Crystal record: CoCd2 (Fddd)

This crystal was built from CoIn2 (C2/c) by replacing In by Cd.

We optimised the atoms and lattice with plane-wave PBEsol in GPAW, keeping the symmetry. We then ran all-electron PBE (FLEUR) on the result. For comparison we relaxed it with the machine-learned potential PET-OMat-S.

Computing times, on virtual CPUs of a shared server
Method | k-points | One run
PBEsol (GPAW) | 8×8×4 | 12 min on 8 CPUs
PBE (FLEUR) | 8×8×4 | not given
PET-OMat-S | n/a | under 1 s on 1 CPU
One run is the wall time to compute the 12-atom cell from scratch, at fixed geometry with those k-points, plus any analysis of its bands, orbitals and charges, which differs between methods.

The density of states is a broadened average over interpolated bands, and can be 20% or more from the value at the Fermi level itself. The spins were started parallel, and another order may lie lower.

Property | Method and value
Formation energy (eV/atom) | PBEsol gives 0.179, PET-OMat-S gives 0.173
Spin moment per atom (μB) | PBEsol gives 0.36, PBE gives 0.36
Volume per atom (Å³) | PBEsol gives 16.98, PET-OMat-S gives 18.24
Bulk modulus (GPa) | PET-OMat-S gives 70
Density of states within 0.4 eV of E_F (states/eV per atom) | PBEsol gives 0.69, PBE gives 0.63

It has no band gap in PBEsol, and the states at the Fermi level are mainly Co d.

At 0 K, PET-OMat-S finds no imaginary vibration in a supercell of 48 atoms. In PBEsol it is unstable against its elements.

Orthorhombic, Fddd (No. 70, origin choice 1), with a = 5.160 Å, b = 8.822 Å, c = 17.903 Å
Co 16g (0, 0, 0.3733)
Cd 16g (0, 0, 0.0858), 16f (0, 0.335, 0)